Relaxed structures: BaAu2Ga2

In BaAu2Ga2, one Ga atom in 16 (4-fold site) was replaced by Al or In. All runs used one cell of 40 atoms, in which the atoms and the lattice relaxed.

BaAu2Ga2 (P4/nmm), relaxed in r2SCAN (our DFT code):
{"group": "P4/nmm", "origin": 2, "cell": {"a": 4.689, "c": 10.385}, "sites": [["Au", "2a", 0.25, 0.75, 0], ["Au", "2c", 0.25, 0.25, 0.6244], ["Ba", "2c", 0.25, 0.25, 0.2513], ["Ga", "2b", 0.25, 0.75, 0.5], ["Ga", "2c", 0.25, 0.25, 0.8806]]}

BaAu2Ga2 (P4/nmm), relaxed in BEEF-vdW (VASP):
{"group": "P4/nmm", "origin": 2, "cell": {"a": 4.84, "c": 10.398}, "sites": [["Au", "2a", 0.25, 0.75, 0], ["Au", "2c", 0.25, 0.25, 0.6263], ["Ba", "2c", 0.25, 0.25, 0.2503], ["Ga", "2b", 0.25, 0.75, 0.5], ["Ga", "2c", 0.25, 0.25, 0.8835]]}

BaAu2Ga2 (P4/nmm), relaxed in HSE06 (our DFT code):
{"group": "P4/nmm", "origin": 2, "cell": {"a": 4.704, "c": 10.431}, "sites": [["Au", "2a", 0.25, 0.75, 0], ["Au", "2c", 0.25, 0.25, 0.6257], ["Ba", "2c", 0.25, 0.25, 0.252], ["Ga", "2b", 0.25, 0.75, 0.5], ["Ga", "2c", 0.25, 0.25, 0.8815]]}

Al substituting for Ga (4-fold site) in BaAu2Ga2 (P4/nmm), 1 in 16, relaxed in r2SCAN (our DFT code):
{"group": "I-4m2", "cell": {"a": 9.356, "c": 20.862}, "sites": [["Al", "2a", 0, 0, 0], ["Au", "2c", 0, 0.5, 0.25], ["Au", "2d", 0, 0.5, 0.75], ["Au", "4e", 0, 0, 0.2502], ["Au", "8h", 0.2493, 0.2507, 0.75], ["Au", "8i", 0, 0.2454, 0.9377], ["Au", "8i", 0, 0.2505, 0.4385], ["Ba", "8i", 0, 0.2497, 0.6239], ["Ba", "8i", 0, 0.2528, 0.1253], ["Ga", "2b", 0, 0, 0.5], ["Ga", "4f", 0, 0.5, 0.501], ["Ga", "8g", 0.2478, 0.2478, 0], ["Ga", "8i", 0, 0.2493, 0.3099], ["Ga", "8i", 0, 0.2498, 0.8102]]}

Al substituting for Ga (4-fold site) in BaAu2Ga2 (P4/nmm), 1 in 16, relaxed in PBEsol (our DFT code):
{"group": "I-4m2", "cell": {"a": 9.228, "c": 20.768}, "sites": [["Al", "2a", 0, 0, 0], ["Au", "2c", 0, 0.5, 0.25], ["Au", "2d", 0, 0.5, 0.75], ["Au", "4e", 0, 0, 0.2502], ["Au", "8h", 0.2496, 0.2504, 0.75], ["Au", "8i", 0, 0.2463, 0.9372], ["Au", "8i", 0, 0.2503, 0.4378], ["Ba", "8i", 0, 0.2498, 0.6238], ["Ba", "8i", 0, 0.2525, 0.1249], ["Ga", "2b", 0, 0, 0.5], ["Ga", "4f", 0, 0.5, 0.5008], ["Ga", "8g", 0.2484, 0.2484, 0], ["Ga", "8i", 0, 0.2494, 0.3114], ["Ga", "8i", 0, 0.2498, 0.8114]]}

Al substituting for Ga (4-fold site) in BaAu2Ga2 (P4/nmm), 1 in 16, relaxed in BEEF-vdW (VASP):
{"group": "I-4m2", "cell": {"a": 9.632, "c": 20.936}, "sites": [["Al", "2a", 0, 0, 0], ["Au", "2c", 0, 0.5, 0.25], ["Au", "2d", 0, 0.5, 0.75], ["Au", "4e", 0, 0, 0.2502], ["Au", "8h", 0.2494, 0.2506, 0.75], ["Au", "8i", 0, 0.2424, 0.9376], ["Au", "8i", 0, 0.2508, 0.4373], ["Ba", "8i", 0, 0.2501, 0.6246], ["Ba", "8i", 0, 0.2523, 0.1256], ["Ga", "2b", 0, 0, 0.5], ["Ga", "4f", 0, 0.5, 0.5015], ["Ga", "8g", 0.2486, 0.2486, 0], ["Ga", "8i", 0, 0.2495, 0.3089], ["Ga", "8i", 0, 0.2499, 0.8094]]}

Al substituting for Ga (4-fold site) in BaAu2Ga2 (P4/nmm), 1 in 16, relaxed in HSE06 (our DFT code):
{"group": "I-4m2", "cell": {"a": 9.381, "c": 20.955}, "sites": [["Al", "2a", 0, 0, 0], ["Au", "2c", 0, 0.5, 0.25], ["Au", "2d", 0, 0.5, 0.75], ["Au", "4e", 0, 0, 0.2502], ["Au", "8h", 0.2494, 0.2506, 0.75], ["Au", "8i", 0, 0.2455, 0.9373], ["Au", "8i", 0, 0.2505, 0.4378], ["Ba", "8i", 0, 0.2498, 0.6236], ["Ba", "8i", 0, 0.2524, 0.1248], ["Ga", "2b", 0, 0, 0.5], ["Ga", "4f", 0, 0.5, 0.5009], ["Ga", "8g", 0.248, 0.248, 0], ["Ga", "8i", 0, 0.2495, 0.3096], ["Ga", "8i", 0, 0.2498, 0.81]]}

In substituting for Ga (4-fold site) in BaAu2Ga2 (P4/nmm), 1 in 16, relaxed in r2SCAN (our DFT code):
40
Lattice="0 9.4138 0 -9.4437 0 -0.0494 4.7737 4.7069 10.3964" pbc="T T T"
Au -6.972 2.359 -0.032
Au -2.246 2.358 -0.008
Au -4.855 4.71 -0.022
Au -0.129 4.71 0.007
Au -6.972 7.061 -0.032
Au -2.246 7.062 -0.008
Au -4.84 9.417 -0.017
Au -0.118 9.417 0.012
Ga -4.622 2.364 1.196
Ga 0.102 2.357 1.21
Ga -4.622 7.056 1.196
Ga 0.102 7.062 1.21
Ba -7.033 9.417 2.547
Ba -7.044 4.71 2.576
Ba -2.357 4.71 2.596
Ba -2.38 9.417 2.57
Au 0.041 2.443 3.838
Au 0.041 6.977 3.838
Au -4.682 2.356 3.878
Au -4.682 7.064 3.878
Ga -4.71 4.71 5.167
Ga 0.006 4.71 5.201
Ga -2.321 7.067 5.18
Ga 2.39 7.071 5.205
Ga -4.72 9.417 5.159
In 0.004 9.417 5.193
Ga -2.321 11.767 5.18
Ga 2.39 11.762 5.205
Au -2.356 4.71 6.47
Au 2.365 4.71 6.49
Au -2.45 9.417 6.53
Au 2.444 9.417 6.561
Ba -4.701 7.046 7.749
Ba -4.701 11.787 7.749
Ba 0.026 7.028 7.801
Ba 0.026 11.805 7.801
Ga -2.421 4.71 9.15
Ga 2.314 4.71 9.175
Ga -2.428 9.417 9.16
Ga 2.294 9.417 9.187

In substituting for Ga (4-fold site) in BaAu2Ga2 (P4/nmm), 1 in 16, relaxed in PBEsol (our DFT code):
40
Lattice="0 9.2976 0 -9.3358 0 -0.0555 4.7262 4.6488 10.3226" pbc="T T T"
Au -6.875 2.326 -0.037
Au -2.21 2.325 -0.009
Au -4.814 4.652 -0.024
Au -0.145 4.652 0.007
Au -6.875 6.977 -0.037
Au -2.21 6.978 -0.009
Au -4.795 9.3 -0.02
Au -0.13 9.3 0.011
Ga -4.554 2.335 1.209
Ga 0.117 2.328 1.219
Ga -4.554 6.968 1.209
Ga 0.117 6.975 1.219
Ba -6.951 9.3 2.524
Ba -6.96 4.652 2.553
Ba -2.324 4.652 2.576
Ba -2.344 9.3 2.55
Au -4.624 2.327 3.836
Au 0.046 2.416 3.805
Au 0.046 6.887 3.805
Au -4.624 6.976 3.836
Ga -4.653 4.652 5.127
Ga -6.969 6.983 5.111
Ga -2.292 6.979 5.138
Ga -4.663 9.3 5.111
Ga -6.969 11.617 5.111
Ga -2.292 11.622 5.138
Ga 0.01 4.652 5.172
In 0.008 9.3 5.156
Au -2.328 4.652 6.432
Au 2.341 4.652 6.453
Au -2.423 9.3 6.484
Au 2.422 9.3 6.518
Ba 0.027 6.945 7.742
Ba -4.646 6.96 7.688
Ba -4.646 11.641 7.688
Ba 0.027 11.656 7.742
Ga -2.4 4.651 9.058
Ga 2.28 4.652 9.082
Ga -2.411 9.3 9.074
Ga 2.256 9.3 9.103

In substituting for Ga (4-fold site) in BaAu2Ga2 (P4/nmm), 1 in 16, relaxed in HSE06 (our DFT code):
40
Lattice="0 9.4679 0 -9.5567 0 -0.0736 4.8577 4.734 10.339" pbc="T T T"
Au -4.97 0.003 -0.031
Au -6.98 2.372 -0.047
Au -2.199 2.37 -0.011
Au -4.99 4.737 -0.037
Au -0.208 4.737 0.002
Au -6.98 7.101 -0.047
Au -2.199 7.103 -0.011
Au -0.191 9.471 0.009
Ga -4.61 2.378 1.146
Ga -4.61 7.095 1.146
Ga 0.173 2.373 1.168
Ga 0.173 7.1 1.168
Ba -7.11 9.471 2.519
Ba -7.119 4.737 2.552
Ba -2.373 4.737 2.579
Ba -2.401 9.471 2.554
Au -4.711 2.368 3.816
Au 0.071 2.452 3.794
Au 0.071 7.021 3.794
Au -4.711 7.106 3.816
Ga -2.324 2.37 5.141
Ga -4.762 4.737 5.118
Ga -7.108 7.113 5.106
Ga -2.324 7.103 5.141
Ga -4.781 9.471 5.114
Ga -7.108 11.829 5.106
Ga 0.004 4.737 5.161
In 0.003 9.471 5.158
Au -2.383 4.737 6.447
Au 2.393 4.737 6.474
Au -2.477 9.471 6.493
Au 2.464 9.471 6.541
Ba -4.741 7.088 7.677
Ba 0.046 7.067 7.742
Ba -4.741 11.854 7.677
Ba 0.046 11.874 7.742
Ga -2.488 4.737 9.113
Ga 2.303 4.737 9.15
Ga -2.504 9.471 9.124
Ga 2.277 9.471 9.166
